Relaxed structures: HfZrCN

One point defect at a time was put into HfZrCN: N-on-C antisite (next to 4 Hf and 2 Zr); N vacancy (next to 2 Hf and 4 Zr); Zr-on-Hf antisite (next to 1 C and 5 N). The perfect cell has 48 atoms. Its lattice was held, and the atoms relaxed.

HfZrCN (P4mm), relaxed in r2SCAN:
{"group": "P4mm", "cell": {"a": 3.264, "c": 13.858}, "sites": [["C", "1a", 0, 0, 0.1691], ["C", "1a", 0, 0, 0.8358], ["C", "1b", 0.5, 0.5, 0.6652], ["Hf", "1a", 0, 0, 0.3311], ["Hf", "1b", 0.5, 0.5, 0.1668], ["Hf", "1b", 0.5, 0.5, 0.8332], ["N", "1a", 0, 0, 0.4954], ["N", "1b", 0.5, 0.5, 0.0016], ["N", "1b", 0.5, 0.5, 0.3328], ["Zr", "1a", 0, 0, 0.0005], ["Zr", "1a", 0, 0, 0.6675], ["Zr", "1b", 0.5, 0.5, 0.5012]]}

HfZrCN (P4mm), relaxed in PBEsol:
{"group": "P4mm", "cell": {"a": 3.24, "c": 13.762}, "sites": [["C", "1a", 0, 0, 0.1688], ["C", "1a", 0, 0, 0.8353], ["C", "1b", 0.5, 0.5, 0.6654], ["Hf", "1a", 0, 0, 0.3316], ["Hf", "1b", 0.5, 0.5, 0.1667], ["Hf", "1b", 0.5, 0.5, 0.8336], ["N", "1a", 0, 0, 0.4963], ["N", "1b", 0.5, 0.5, 0.0014], ["N", "1b", 0.5, 0.5, 0.3328], ["Zr", "1a", 0, 0, 0.0004], ["Zr", "1a", 0, 0, 0.667], ["Zr", "1b", 0.5, 0.5, 0.5007]]}

HfZrCN (P4mm), relaxed in r2SCAN+rVV10:
{"group": "P4mm", "cell": {"a": 3.257, "c": 13.83}, "sites": [["C", "1a", 0, 0, 0.169], ["C", "1a", 0, 0, 0.8357], ["C", "1b", 0.5, 0.5, 0.6652], ["Hf", "1a", 0, 0, 0.3311], ["Hf", "1b", 0.5, 0.5, 0.1668], ["Hf", "1b", 0.5, 0.5, 0.8333], ["N", "1a", 0, 0, 0.4955], ["N", "1b", 0.5, 0.5, 0.0016], ["N", "1b", 0.5, 0.5, 0.3328], ["Zr", "1a", 0, 0, 0.0005], ["Zr", "1a", 0, 0, 0.6674], ["Zr", "1b", 0.5, 0.5, 0.501]]}

A neutral N-on-C antisite (next to 4 Hf and 2 Zr) in HfZrCN (P4mm), 48-atom cell, relaxed in r2SCAN:
{"group": "I4mm", "cell": {"a": 6.527, "c": 27.716}, "sites": [["C", "2a", 0, 0, 0.4157], ["C", "2a", 0, 0, 0.5821], ["C", "2a", 0, 0, 0.9159], ["C", "4b", 0, 0.5, 0.0821], ["C", "4b", 0, 0.5, 0.4154], ["C", "8c", 0.249, 0.249, 0.1669], ["Hf", "2a", 0, 0, 0.3346], ["Hf", "2a", 0, 0, 0.8346], ["Hf", "4b", 0, 0.5, 0.3346], ["Hf", "8c", 0.2485, 0.2485, 0.5837], ["Hf", "8c", 0.2497, 0.2497, 0.4166], ["N", "2a", 0, 0, 0.0819], ["N", "2a", 0, 0, 0.2519], ["N", "2a", 0, 0, 0.7522], ["N", "4b", 0, 0.5, 0.2524], ["N", "8c", 0.2486, 0.2486, 0.9997], ["N", "8c", 0.2498, 0.2498, 0.3335], ["Zr", "2a", 0, 0, 0.1665], ["Zr", "2a", 0, 0, 0.4994], ["Zr", "2a", 0, 0, 0.6667], ["Zr", "2a", 0, 0, 0.9985], ["Zr", "4b", 0, 0.5, 0.1664], ["Zr", "4b", 0, 0.5, 0.4997], ["Zr", "8c", 0.2495, 0.2495, 0.7493]]}

A neutral N-on-C antisite (next to 4 Hf and 2 Zr) in HfZrCN (P4mm), 48-atom cell, relaxed in PBEsol:
{"group": "I4mm", "cell": {"a": 6.481, "c": 27.524}, "sites": [["C", "2a", 0, 0, 0.4158], ["C", "2a", 0, 0, 0.5823], ["C", "2a", 0, 0, 0.9161], ["C", "4b", 0, 0.5, 0.0823], ["C", "4b", 0, 0.5, 0.4156], ["C", "8c", 0.2492, 0.2492, 0.1669], ["Hf", "2a", 0, 0, 0.3342], ["Hf", "2a", 0, 0, 0.8343], ["Hf", "4b", 0, 0.5, 0.3343], ["Hf", "8c", 0.2489, 0.2489, 0.5834], ["Hf", "8c", 0.2498, 0.2498, 0.4166], ["N", "2a", 0, 0, 0.0822], ["N", "2a", 0, 0, 0.2515], ["N", "2a", 0, 0, 0.7518], ["N", "4b", 0, 0.5, 0.252], ["N", "8c", 0.2488, 0.2488, 0.9997], ["N", "8c", 0.2499, 0.2499, 0.3335], ["Zr", "2a", 0, 0, 0.1666], ["Zr", "2a", 0, 0, 0.4996], ["Zr", "2a", 0, 0, 0.6668], ["Zr", "2a", 0, 0, 0.9989], ["Zr", "4b", 0, 0.5, 0.1666], ["Zr", "4b", 0, 0.5, 0.4997], ["Zr", "8c", 0.2496, 0.2496, 0.7496]]}

A neutral N-on-C antisite (next to 4 Hf and 2 Zr) in HfZrCN (P4mm), 48-atom cell, relaxed in r2SCAN+rVV10:
{"group": "I4mm", "cell": {"a": 6.514, "c": 27.661}, "sites": [["C", "2a", 0, 0, 0.4157], ["C", "2a", 0, 0, 0.5821], ["C", "2a", 0, 0, 0.9159], ["C", "4b", 0, 0.5, 0.0821], ["C", "4b", 0, 0.5, 0.4154], ["C", "8c", 0.249, 0.249, 0.1669], ["Hf", "2a", 0, 0, 0.3345], ["Hf", "2a", 0, 0, 0.8346], ["Hf", "4b", 0, 0.5, 0.3345], ["Hf", "8c", 0.2486, 0.2486, 0.5836], ["Hf", "8c", 0.2497, 0.2497, 0.4165], ["N", "2a", 0, 0, 0.0819], ["N", "2a", 0, 0, 0.2518], ["N", "2a", 0, 0, 0.7522], ["N", "4b", 0, 0.5, 0.2524], ["N", "8c", 0.2486, 0.2486, 0.9997], ["N", "8c", 0.2498, 0.2498, 0.3335], ["Zr", "2a", 0, 0, 0.1665], ["Zr", "2a", 0, 0, 0.4994], ["Zr", "2a", 0, 0, 0.6667], ["Zr", "2a", 0, 0, 0.9986], ["Zr", "4b", 0, 0.5, 0.1664], ["Zr", "4b", 0, 0.5, 0.4997], ["Zr", "8c", 0.2495, 0.2495, 0.7494]]}

A neutral N vacancy (next to 2 Hf and 4 Zr) in HfZrCN (P4mm), 48-atom cell, relaxed in r2SCAN:
{"group": "I4mm", "cell": {"a": 6.527, "c": 27.716}, "sites": [["C", "2a", 0, 0, 0.4171], ["C", "2a", 0, 0, 0.9177], ["C", "4b", 0, 0.5, 0.4177], ["C", "8c", 0.2491, 0.2491, 0.3321], ["C", "8c", 0.2495, 0.2495, 0.1653], ["Hf", "2a", 0, 0, 0.1642], ["Hf", "2a", 0, 0, 0.3362], ["Hf", "2a", 0, 0, 0.6657], ["Hf", "2a", 0, 0, 0.8343], ["Hf", "4b", 0, 0.5, 0.1674], ["Hf", "4b", 0, 0.5, 0.3328], ["Hf", "8c", 0.2489, 0.2489, 0.5848], ["N", "2a", 0, 0, 0.0835], ["N", "2a", 0, 0, 0.5828], ["N", "2a", 0, 0, 0.7496], ["N", "4b", 0, 0.5, 0.0834], ["N", "4b", 0, 0.5, 0.2493], ["N", "8c", 0.25, 0.25, 0.5024], ["Zr", "2a", 0, 0, 0.4991], ["Zr", "2a", 0, 0, 0.9993], ["Zr", "4b", 0, 0.5, 0.4993], ["Zr", "8c", 0.2422, 0.2422, 0.7496], ["Zr", "8c", 0.2492, 0.2492, 0.9162]]}

A neutral N vacancy (next to 2 Hf and 4 Zr) in HfZrCN (P4mm), 48-atom cell, relaxed in PBEsol:
{"group": "I4mm", "cell": {"a": 6.481, "c": 27.524}, "sites": [["C", "2a", 0, 0, 0.417], ["C", "2a", 0, 0, 0.9176], ["C", "4b", 0, 0.5, 0.4176], ["C", "8c", 0.249, 0.249, 0.3322], ["C", "8c", 0.2493, 0.2493, 0.1655], ["Hf", "2a", 0, 0, 0.164], ["Hf", "2a", 0, 0, 0.336], ["Hf", "2a", 0, 0, 0.6656], ["Hf", "2a", 0, 0, 0.8342], ["Hf", "4b", 0, 0.5, 0.1673], ["Hf", "4b", 0, 0.5, 0.3327], ["Hf", "8c", 0.2489, 0.2489, 0.5845], ["N", "2a", 0, 0, 0.0836], ["N", "2a", 0, 0, 0.5829], ["N", "2a", 0, 0, 0.7498], ["N", "4b", 0, 0.5, 0.0834], ["N", "4b", 0, 0.5, 0.2494], ["N", "8c", 0.25, 0.25, 0.502], ["Zr", "2a", 0, 0, 0.4994], ["Zr", "2a", 0, 0, 0.9996], ["Zr", "4b", 0, 0.5, 0.4995], ["Zr", "8c", 0.2419, 0.2419, 0.7497], ["Zr", "8c", 0.2492, 0.2492, 0.9164]]}

A neutral N vacancy (next to 2 Hf and 4 Zr) in HfZrCN (P4mm), 48-atom cell, relaxed in r2SCAN+rVV10:
{"group": "I4mm", "cell": {"a": 6.514, "c": 27.661}, "sites": [["C", "2a", 0, 0, 0.4171], ["C", "2a", 0, 0, 0.9177], ["C", "4b", 0, 0.5, 0.4177], ["C", "8c", 0.2491, 0.2491, 0.3321], ["C", "8c", 0.2495, 0.2495, 0.1653], ["Hf", "2a", 0, 0, 0.1643], ["Hf", "2a", 0, 0, 0.3361], ["Hf", "2a", 0, 0, 0.6657], ["Hf", "2a", 0, 0, 0.8342], ["Hf", "4b", 0, 0.5, 0.1673], ["Hf", "4b", 0, 0.5, 0.3327], ["Hf", "8c", 0.249, 0.249, 0.5848], ["N", "2a", 0, 0, 0.0835], ["N", "2a", 0, 0, 0.5828], ["N", "2a", 0, 0, 0.7496], ["N", "4b", 0, 0.5, 0.0834], ["N", "4b", 0, 0.5, 0.2493], ["N", "8c", 0.25, 0.25, 0.5024], ["Zr", "2a", 0, 0, 0.4992], ["Zr", "2a", 0, 0, 0.9994], ["Zr", "4b", 0, 0.5, 0.4994], ["Zr", "8c", 0.2425, 0.2425, 0.7496], ["Zr", "8c", 0.2492, 0.2492, 0.9162]]}

A neutral Zr-on-Hf antisite (next to 1 C and 5 N) in HfZrCN (P4mm), 48-atom cell, relaxed in r2SCAN:
{"group": "I4mm", "cell": {"a": 6.527, "c": 27.716}, "sites": [["C", "2a", 0, 0, 0.0821], ["C", "2a", 0, 0, 0.4163], ["C", "2a", 0, 0, 0.5822], ["C", "2a", 0, 0, 0.9157], ["C", "4b", 0, 0.5, 0.0821], ["C", "4b", 0, 0.5, 0.4154], ["C", "8c", 0.2497, 0.2497, 0.6674], ["Hf", "2a", 0, 0, 0.8345], ["Hf", "4b", 0, 0.5, 0.3345], ["Hf", "8c", 0.2496, 0.2496, 0.4166], ["Hf", "8c", 0.25, 0.25, 0.0834], ["N", "2a", 0, 0, 0.2509], ["N", "2a", 0, 0, 0.7522], ["N", "4b", 0, 0.5, 0.2523], ["N", "8c", 0.2463, 0.2463, 0.8337], ["N", "8c", 0.2497, 0.2497, 0.9993], ["Zr", "2a", 0, 0, 0.1663], ["Zr", "2a", 0, 0, 0.3342], ["Zr", "2a", 0, 0, 0.4997], ["Zr", "2a", 0, 0, 0.6663], ["Zr", "2a", 0, 0, 0.9998], ["Zr", "4b", 0, 0.5, 0.1662], ["Zr", "4b", 0, 0.5, 0.4999], ["Zr", "8c", 0.249, 0.249, 0.2494]]}

A neutral Zr-on-Hf antisite (next to 1 C and 5 N) in HfZrCN (P4mm), 48-atom cell, relaxed in PBEsol:
{"group": "I4mm", "cell": {"a": 6.481, "c": 27.524}, "sites": [["C", "2a", 0, 0, 0.0823], ["C", "2a", 0, 0, 0.4163], ["C", "2a", 0, 0, 0.5824], ["C", "2a", 0, 0, 0.9158], ["C", "4b", 0, 0.5, 0.0823], ["C", "4b", 0, 0.5, 0.4156], ["C", "8c", 0.2498, 0.2498, 0.6673], ["Hf", "2a", 0, 0, 0.8343], ["Hf", "4b", 0, 0.5, 0.3342], ["Hf", "8c", 0.2497, 0.2497, 0.4167], ["Hf", "8c", 0.25, 0.25, 0.0832], ["N", "2a", 0, 0, 0.2508], ["N", "2a", 0, 0, 0.7519], ["N", "4b", 0, 0.5, 0.2519], ["N", "8c", 0.247, 0.247, 0.8337], ["N", "8c", 0.2498, 0.2498, 0.9993], ["Zr", "2a", 0, 0, 0.1665], ["Zr", "2a", 0, 0, 0.3339], ["Zr", "2a", 0, 0, 0.4998], ["Zr", "2a", 0, 0, 0.6665], ["Zr", "2a", 0, 0, 0.9998], ["Zr", "4b", 0, 0.5, 0.1664], ["Zr", "4b", 0, 0.5, 0.4999], ["Zr", "8c", 0.2493, 0.2493, 0.2496]]}

A neutral Zr-on-Hf antisite (next to 1 C and 5 N) in HfZrCN (P4mm), 48-atom cell, relaxed in r2SCAN+rVV10:
{"group": "I4mm", "cell": {"a": 6.514, "c": 27.661}, "sites": [["C", "2a", 0, 0, 0.0821], ["C", "2a", 0, 0, 0.4163], ["C", "2a", 0, 0, 0.5822], ["C", "2a", 0, 0, 0.9157], ["C", "4b", 0, 0.5, 0.0821], ["C", "4b", 0, 0.5, 0.4154], ["C", "8c", 0.2497, 0.2497, 0.6674], ["Hf", "2a", 0, 0, 0.8345], ["Hf", "4b", 0, 0.5, 0.3344], ["Hf", "8c", 0.2496, 0.2496, 0.4166], ["Hf", "8c", 0.25, 0.25, 0.0833], ["N", "2a", 0, 0, 0.2509], ["N", "2a", 0, 0, 0.7522], ["N", "4b", 0, 0.5, 0.2523], ["N", "8c", 0.2464, 0.2464, 0.8337], ["N", "8c", 0.2497, 0.2497, 0.9993], ["Zr", "2a", 0, 0, 0.1664], ["Zr", "2a", 0, 0, 0.3342], ["Zr", "2a", 0, 0, 0.4997], ["Zr", "2a", 0, 0, 0.6663], ["Zr", "2a", 0, 0, 0.9998], ["Zr", "4b", 0, 0.5, 0.1662], ["Zr", "4b", 0, 0.5, 0.4999], ["Zr", "8c", 0.2491, 0.2491, 0.2495]]}
